Relaxed structures: Al2Si2O7

Films of Al2Si2O7 with (001) faces were cut to different thicknesses. Each has the bulk's composition, and bare surfaces. Indices refer to the conventional cell of the ordered crystal (C2/c). The in-plane lattice was held at the bulk's, and all atoms relaxed.

The (001) surface of Al2Si2O7 (C2/c), 4.4 Å film, relaxed in PBEsol (VASP):
11
Lattice="5.1728 -0.0017 0 -0.5284 5.1458 0 0 0 17.0021" pbc="T T F"
O 1.309 2.823 6.755
Al 2.497 3.993 7.035
O 4.046 3.396 7.12
O 2.738 0.334 7.792
Si 0.142 2.787 7.896
O 5.022 1.297 8.501
Si 3.572 0.854 9.106
O 0.575 3.669 9.21
O 2.835 2.054 9.882
Al 2.083 3.535 9.967
O 3.126 4.835 10.247

The (001) surface of Al2Si2O7 (C2/c), 8.8 Å film, relaxed in PBEsol (VASP):
22
Lattice="5.1728 -0.0017 0 -0.5284 5.1458 0 0 0 21.387" pbc="T T F"
O 4.468 3.61 7.092
Al 2.825 3.922 7.225
O 1.676 2.692 7.254
O 2.777 0.347 7.492
Si 0.315 2.866 8.094
O 4.856 1.472 8.638
Si 3.382 0.833 8.915
O 0.646 3.72 9.51
O 3.233 4.517 9.685
O 2.435 1.713 9.849
Al 2.182 3.285 10.564
Al -0.397 4.423 10.823
O 5.05 0.847 11.538
O 3.724 3.189 11.702
O 1.139 3.988 11.877
Si 4.104 1.727 12.472
O 2.63 1.088 12.749
Si 1.469 4.841 13.293
O 4.709 2.213 13.895
O 0.108 5.015 14.133
Al 4.133 3.784 14.162
O 2.49 4.096 14.295

The (001) surface of Al2Si2O7 (C2/c), 13.2 Å film, relaxed in PBEsol (VASP):
33
Lattice="5.1728 -0.0017 0 -0.5284 5.1458 0 0 0 25.7719" pbc="T T F"
O 4.434 3.665 7.077
Al 2.786 3.957 7.201
O 1.634 2.731 7.263
O 2.744 0.381 7.48
Si 0.27 2.927 8.099
O 4.783 1.551 8.655
Si 3.327 0.868 8.911
O 0.615 3.788 9.505
O 3.208 4.57 9.694
O 2.343 1.717 9.838
Al 2.159 3.309 10.528
Al -0.428 4.459 10.854
O 5.049 0.871 11.61
O 3.703 3.163 11.628
O 1.13 3.992 11.866
Si 4.087 1.8 12.483
O 2.687 1.062 12.886
Si 1.567 4.74 13.289
O 4.786 2.311 13.906
O 0.171 4.983 14.144
O 2.589 3.877 14.162
Al 4.163 3.813 14.918
Al 0.398 1.358 15.244
O 2 1.337 15.933
O 4.422 0.185 16.078
O -0.236 2.845 16.267
Si 2.945 0.444 16.861
O 1.885 4.072 17.117
Si 0.585 3.276 17.673
O 3.37 1.075 18.292
O 0.919 1.939 18.509
Al 4.989 0.667 18.571
O -0.253 4.204 18.695
